Relaxed structures: In3Au3PdSn2

In In3Au3PdSn2, one Sn atom in 8 (10-fold site) was replaced by As, Cd or Sb. All runs used one cell of 36 atoms, in which the atoms and the lattice relaxed.

In3Au3PdSn2 (P3m1), relaxed in r2SCAN:
{"group": "P3m1", "cell": {"a": 4.56, "c": 11.69}, "sites": [["Au", "1a", 0, 0, 0.6938], ["Au", "1b", "1/3", "2/3", 0.337], ["Au", "1c", "2/3", "1/3", 0.0104], ["In", "1a", 0, 0, 0.4511], ["In", "1b", "1/3", "2/3", 0.0907], ["In", "1c", "2/3", "1/3", 0.6586], ["Pd", "1b", "1/3", "2/3", 0.5745], ["Sn", "1a", 0, 0, 0.9225], ["Sn", "1c", "2/3", "1/3", 0.2616]]}

In3Au3PdSn2 (P3m1), relaxed in PBEsol:
{"group": "P3m1", "cell": {"a": 4.538, "c": 11.587}, "sites": [["Au", "1a", 0, 0, 0.6928], ["Au", "1b", "1/3", "2/3", 0.0094], ["Au", "1c", "2/3", "1/3", 0.3381], ["In", "1a", 0, 0, 0.4508], ["In", "1b", "1/3", "2/3", 0.6581], ["In", "1c", "2/3", "1/3", 0.0915], ["Pd", "1c", "2/3", "1/3", 0.5756], ["Sn", "1a", 0, 0, 0.9224], ["Sn", "1b", "1/3", "2/3", 0.2613]]}

In3Au3PdSn2 (P3m1), relaxed in HSE06:
{"group": "P3m1", "cell": {"a": 4.575, "c": 11.657}, "sites": [["Au", "1a", 0, 0, 0.0102], ["Au", "1b", "1/3", "2/3", 0.6945], ["Au", "1c", "2/3", "1/3", 0.3357], ["In", "1a", 0, 0, 0.6563], ["In", "1b", "1/3", "2/3", 0.4514], ["In", "1c", "2/3", "1/3", 0.0897], ["Pd", "1c", "2/3", "1/3", 0.5747], ["Sn", "1a", 0, 0, 0.2635], ["Sn", "1b", "1/3", "2/3", 0.924]]}

In3Au3PdSn2 (P3m1), relaxed in HSE12s:
{"group": "P3m1", "cell": {"a": 4.575, "c": 11.651}, "sites": [["Au", "1a", 0, 0, 0.6949], ["Au", "1b", "1/3", "2/3", 0.3352], ["Au", "1c", "2/3", "1/3", 0.0104], ["In", "1a", 0, 0, 0.4516], ["In", "1b", "1/3", "2/3", 0.0893], ["In", "1c", "2/3", "1/3", 0.6553], ["Pd", "1b", "1/3", "2/3", 0.5747], ["Sn", "1a", 0, 0, 0.9244], ["Sn", "1c", "2/3", "1/3", 0.2641]]}

As substituting for Sn (10-fold site) in In3Au3PdSn2 (P3m1), 1 in 8, relaxed in r2SCAN:
{"group": "P3m1", "cell": {"a": 9.057, "c": 11.783}, "sites": [["As", "1a", 0, 0, 0.739], ["Au", "1a", 0, 0, 0.9919], ["Au", "1b", "1/3", "2/3", 0.6625], ["Au", "1c", "2/3", "1/3", 0.3041], ["Au", "3d", 0.1663, 0.3327, 0.3039], ["Au", "3d", 0.3243, 0.1622, 0.665], ["Au", "3d", 0.5003, 0.0007, 0.9883], ["In", "1a", 0, 0, 0.3477], ["In", "1b", "1/3", "2/3", 0.9066], ["In", "1c", "2/3", "1/3", 0.5504], ["In", "3d", 0, 0.5, 0.3415], ["In", "3d", 0.1657, 0.3314, 0.5475], ["In", "3d", 0.3293, 0.1647, 0.9068], ["Pd", "1b", "1/3", "2/3", 0.4258], ["Pd", "3d", 0.3354, 0.1677, 0.4285], ["Sn", "1c", "2/3", "1/3", 0.0773], ["Sn", "3d", 0.1673, 0.3346, 0.0777], ["Sn", "3d", 0.5007, 0.0015, 0.7393]]}

As substituting for Sn (10-fold site) in In3Au3PdSn2 (P3m1), 1 in 8, relaxed in PBEsol:
{"group": "P3m1", "cell": {"a": 9.024, "c": 11.65}, "sites": [["As", "1a", 0, 0, 0.7399], ["Au", "1a", 0, 0, 0.9886], ["Au", "1b", "1/3", "2/3", 0.6623], ["Au", "1c", "2/3", "1/3", 0.306], ["Au", "3d", 0.166, 0.3319, 0.3052], ["Au", "3d", 0.322, 0.161, 0.6641], ["Au", "3d", 0.5002, 0.0003, 0.9897], ["In", "1a", 0, 0, 0.3506], ["In", "1b", "1/3", "2/3", 0.9069], ["In", "1c", "2/3", "1/3", 0.551], ["In", "3d", 0.0006, 0.5003, 0.3407], ["In", "3d", 0.1664, 0.3328, 0.5479], ["In", "3d", 0.3311, 0.1655, 0.9066], ["Pd", "1b", "1/3", "2/3", 0.425], ["Pd", "3d", 0.3363, 0.1681, 0.4271], ["Sn", "1c", "2/3", "1/3", 0.0777], ["Sn", "3d", 0.1666, 0.3333, 0.0775], ["Sn", "3d", 0.501, 0.0021, 0.7386]]}

As substituting for Sn (10-fold site) in In3Au3PdSn2 (P3m1), 1 in 8, relaxed in HSE06:
{"group": "P3m1", "cell": {"a": 9.095, "c": 11.723}, "sites": [["As", "1a", 0, 0, 0.7393], ["Au", "1a", 0, 0, 0.9881], ["Au", "1b", "1/3", "2/3", 0.6648], ["Au", "1c", "2/3", "1/3", 0.3043], ["Au", "3d", 0.1659, 0.3318, 0.3036], ["Au", "3d", 0.3217, 0.1609, 0.6664], ["Au", "3d", 0.5002, 0.0004, 0.9892], ["In", "1a", 0, 0, 0.3522], ["In", "1b", "1/3", "2/3", 0.9086], ["In", "1c", "2/3", "1/3", 0.5503], ["In", "3d", 0.0005, 0.5003, 0.3414], ["In", "3d", 0.1663, 0.3325, 0.5473], ["In", "3d", 0.3313, 0.1657, 0.9083], ["Pd", "1b", "1/3", "2/3", 0.4255], ["Pd", "3d", 0.3366, 0.1683, 0.428], ["Sn", "1c", "2/3", "1/3", 0.0761], ["Sn", "3d", 0.1665, 0.333, 0.0759], ["Sn", "3d", 0.5012, 0.0023, 0.7367]]}

As substituting for Sn (10-fold site) in In3Au3PdSn2 (P3m1), 1 in 8, relaxed in HSE12s:
{"group": "P3m1", "cell": {"a": 9.095, "c": 11.712}, "sites": [["As", "1a", 0, 0, 0.7388], ["Au", "1a", 0, 0, 0.9884], ["Au", "1b", "1/3", "2/3", 0.665], ["Au", "1c", "2/3", "1/3", 0.304], ["Au", "3d", 0.1659, 0.3318, 0.3033], ["Au", "3d", 0.3217, 0.1608, 0.6668], ["Au", "3d", 0.5002, 0.0004, 0.9891], ["In", "1a", 0, 0, 0.3529], ["In", "1b", "1/3", "2/3", 0.9089], ["In", "1c", "2/3", "1/3", 0.5501], ["In", "3d", 0.0005, 0.5002, 0.3422], ["In", "3d", 0.1662, 0.3325, 0.5472], ["In", "3d", 0.3313, 0.1657, 0.9087], ["Pd", "1b", "1/3", "2/3", 0.4253], ["Pd", "3d", 0.3366, 0.1683, 0.428], ["Sn", "1c", "2/3", "1/3", 0.0758], ["Sn", "3d", 0.1665, 0.3331, 0.0756], ["Sn", "3d", 0.5012, 0.0024, 0.736]]}

Cd substituting for Sn (10-fold site) in In3Au3PdSn2 (P3m1), 1 in 8, relaxed in r2SCAN:
{"group": "P3m1", "cell": {"a": 9.147, "c": 11.549}, "sites": [["Au", "1a", 0, 0, 0.9969], ["Au", "1b", "1/3", "2/3", 0.6608], ["Au", "1c", "2/3", "1/3", 0.3023], ["Au", "3d", 0.167, 0.3339, 0.309], ["Au", "3d", 0.3356, 0.1678, 0.6643], ["Au", "3d", 0.5003, 0.0006, 0.9874], ["Cd", "1a", 0, 0, 0.7395], ["In", "1a", 0, 0, 0.3386], ["In", "1b", "1/3", "2/3", 0.9089], ["In", "1c", "2/3", "1/3", 0.5468], ["In", "3d", 0.1626, 0.3251, 0.5535], ["In", "3d", 0.3265, 0.1632, 0.909], ["In", "3d", 0.5001, 0.0003, 0.3431], ["Pd", "1b", "1/3", "2/3", 0.4237], ["Pd", "3d", 0.3343, 0.1672, 0.4245], ["Sn", "1c", "2/3", "1/3", 0.0713], ["Sn", "3d", 0.001, 0.5005, 0.7359], ["Sn", "3d", 0.1679, 0.3357, 0.0772]]}

Cd substituting for Sn (10-fold site) in In3Au3PdSn2 (P3m1), 1 in 8, relaxed in PBEsol:
{"group": "P3m1", "cell": {"a": 9.092, "c": 11.477}, "sites": [["Au", "1a", 0, 0, 0.9992], ["Au", "1b", "1/3", "2/3", 0.6594], ["Au", "1c", "2/3", "1/3", 0.3031], ["Au", "3d", 0.1673, 0.3345, 0.3096], ["Au", "3d", 0.3348, 0.1674, 0.6629], ["Au", "3d", 0.5005, 0.0009, 0.9879], ["Cd", "1a", 0, 0, 0.7416], ["In", "1a", 0, 0, 0.3349], ["In", "1b", "1/3", "2/3", 0.9073], ["In", "1c", "2/3", "1/3", 0.5473], ["In", "3d", 0.1622, 0.3244, 0.5534], ["In", "3d", 0.3257, 0.1628, 0.9077], ["In", "3d", 0.5003, 0.0005, 0.345], ["Pd", "1b", "1/3", "2/3", 0.4231], ["Pd", "3d", 0.3334, 0.1667, 0.4235], ["Sn", "1c", "2/3", "1/3", 0.0718], ["Sn", "3d", 0.0007, 0.5004, 0.7365], ["Sn", "3d", 0.1683, 0.3365, 0.0777]]}

Cd substituting for Sn (10-fold site) in In3Au3PdSn2 (P3m1), 1 in 8, relaxed in HSE06:
{"group": "P3m1", "cell": {"a": 9.179, "c": 11.525}, "sites": [["Au", "1a", 0, 0, 0.9966], ["Au", "1b", "1/3", "2/3", 0.6634], ["Au", "1c", "2/3", "1/3", 0.3012], ["Au", "3d", 0.1668, 0.3336, 0.3075], ["Au", "3d", 0.3361, 0.168, 0.6653], ["Au", "3d", 0.5003, 0.0007, 0.9873], ["Cd", "1a", 0, 0, 0.737], ["In", "1a", 0, 0, 0.3456], ["In", "1b", "1/3", "2/3", 0.9107], ["In", "1c", "2/3", "1/3", 0.5461], ["In", "3d", 0.0001, 0.5001, 0.3462], ["In", "3d", 0.1629, 0.3258, 0.5527], ["In", "3d", 0.327, 0.1635, 0.9101], ["Pd", "1b", "1/3", "2/3", 0.425], ["Pd", "3d", 0.3349, 0.1674, 0.4245], ["Sn", "1c", "2/3", "1/3", 0.0694], ["Sn", "3d", 0.0008, 0.5004, 0.733], ["Sn", "3d", 0.1676, 0.3353, 0.0751]]}

Cd substituting for Sn (10-fold site) in In3Au3PdSn2 (P3m1), 1 in 8, relaxed in HSE12s:
{"group": "P3m1", "cell": {"a": 9.181, "c": 11.515}, "sites": [["Au", "1a", 0, 0, 0.996], ["Au", "1b", "1/3", "2/3", 0.664], ["Au", "1c", "2/3", "1/3", 0.3008], ["Au", "3d", 0.1668, 0.3336, 0.307], ["Au", "3d", 0.336, 0.168, 0.6655], ["Au", "3d", 0.5003, 0.0006, 0.987], ["Cd", "1a", 0, 0, 0.7366], ["In", "1a", 0, 0, 0.3476], ["In", "1b", "1/3", "2/3", 0.9113], ["In", "1c", "2/3", "1/3", 0.546], ["In", "3d", 0.0002, 0.5001, 0.3474], ["In", "3d", 0.1629, 0.3258, 0.5525], ["In", "3d", 0.3272, 0.1636, 0.9104], ["Pd", "1b", "1/3", "2/3", 0.4251], ["Pd", "3d", 0.335, 0.1675, 0.4244], ["Sn", "1c", "2/3", "1/3", 0.069], ["Sn", "3d", 0.0008, 0.5004, 0.7322], ["Sn", "3d", 0.1675, 0.3351, 0.0747]]}

Sb substituting for Sn (10-fold site) in In3Au3PdSn2 (P3m1), 1 in 8, relaxed in r2SCAN:
{"group": "P3m1", "cell": {"a": 9.09, "c": 11.802}, "sites": [["Au", "1a", 0, 0, 0.9909], ["Au", "1b", "1/3", "2/3", 0.663], ["Au", "1c", "2/3", "1/3", 0.3056], ["Au", "3d", 0.0004, 0.5002, 0.99], ["Au", "3d", 0.1663, 0.3327, 0.3047], ["Au", "3d", 0.3355, 0.1678, 0.6622], ["In", "1a", 0, 0, 0.3459], ["In", "1b", "1/3", "2/3", 0.9084], ["In", "1c", "2/3", "1/3", 0.5482], ["In", "3d", 0.0002, 0.5001, 0.34], ["In", "3d", 0.1675, 0.335, 0.5467], ["In", "3d", 0.3344, 0.1672, 0.909], ["Pd", "1b", "1/3", "2/3", 0.4258], ["Pd", "3d", 0.3342, 0.1671, 0.4263], ["Sb", "1a", 0, 0, 0.739], ["Sn", "1c", "2/3", "1/3", 0.0791], ["Sn", "3d", 0.0002, 0.5001, 0.7405], ["Sn", "3d", 0.1666, 0.3332, 0.0786]]}

Sb substituting for Sn (10-fold site) in In3Au3PdSn2 (P3m1), 1 in 8, relaxed in PBEsol:
{"group": "P3m1", "cell": {"a": 9.054, "c": 11.676}, "sites": [["Au", "1a", 0, 0, 0.9904], ["Au", "1b", "1/3", "2/3", 0.6624], ["Au", "1c", "2/3", "1/3", 0.3069], ["Au", "3d", 0.0005, 0.5003, 0.991], ["Au", "3d", 0.1662, 0.3325, 0.306], ["Au", "3d", 0.3345, 0.1672, 0.6613], ["In", "1a", 0, 0, 0.347], ["In", "1b", "1/3", "2/3", 0.9081], ["In", "1c", "2/3", "1/3", 0.5486], ["In", "3d", 0.0004, 0.5002, 0.3398], ["In", "3d", 0.1676, 0.3353, 0.5473], ["In", "3d", 0.3348, 0.1674, 0.9085], ["Pd", "1b", "1/3", "2/3", 0.4249], ["Pd", "3d", 0.3346, 0.1673, 0.425], ["Sb", "1a", 0, 0, 0.739], ["Sn", "1c", "2/3", "1/3", 0.0791], ["Sn", "3d", 0, 0.5, 0.7403], ["Sn", "3d", 0.1664, 0.3328, 0.0786]]}

Sb substituting for Sn (10-fold site) in In3Au3PdSn2 (P3m1), 1 in 8, relaxed in HSE06:
{"group": "P3m1", "cell": {"a": 9.128, "c": 11.747}, "sites": [["Au", "1a", 0, 0, 0.9894], ["Au", "1b", "1/3", "2/3", 0.6647], ["Au", "1c", "2/3", "1/3", 0.3055], ["Au", "3d", 0.0004, 0.5002, 0.9905], ["Au", "3d", 0.1664, 0.3327, 0.3045], ["Au", "3d", 0.3343, 0.1672, 0.6638], ["In", "1a", 0, 0, 0.3477], ["In", "1b", "1/3", "2/3", 0.91], ["In", "1c", "2/3", "1/3", 0.5485], ["In", "3d", 0.0001, 0.5001, 0.3411], ["In", "3d", 0.1676, 0.3352, 0.5467], ["In", "3d", 0.3348, 0.1674, 0.9102], ["Pd", "1b", "1/3", "2/3", 0.4253], ["Pd", "3d", 0.3344, 0.1672, 0.4258], ["Sb", "1a", 0, 0, 0.7375], ["Sn", "1c", "2/3", "1/3", 0.0777], ["Sn", "3d", 0.1663, 0.3326, 0.077], ["Sn", "3d", 0.5, 0, 0.7384]]}

Sb substituting for Sn (10-fold site) in In3Au3PdSn2 (P3m1), 1 in 8, relaxed in HSE12s:
{"group": "P3m1", "cell": {"a": 9.13, "c": 11.731}, "sites": [["Au", "1a", 0, 0, 0.9896], ["Au", "1b", "1/3", "2/3", 0.6649], ["Au", "1c", "2/3", "1/3", 0.3053], ["Au", "3d", 0.0004, 0.5002, 0.9904], ["Au", "3d", 0.1664, 0.3328, 0.3042], ["Au", "3d", 0.3344, 0.1672, 0.6643], ["In", "1a", 0, 0, 0.348], ["In", "1b", "1/3", "2/3", 0.9103], ["In", "1c", "2/3", "1/3", 0.5484], ["In", "3d", 0, 0.5, 0.3419], ["In", "3d", 0.1676, 0.3351, 0.5466], ["In", "3d", 0.3347, 0.1674, 0.9106], ["Pd", "1b", "1/3", "2/3", 0.425], ["Pd", "3d", 0.3343, 0.1672, 0.4257], ["Sb", "1a", 0, 0, 0.7369], ["Sn", "1c", "2/3", "1/3", 0.0773], ["Sn", "3d", 0, 0.5, 0.7378], ["Sn", "3d", 0.1663, 0.3327, 0.0766]]}
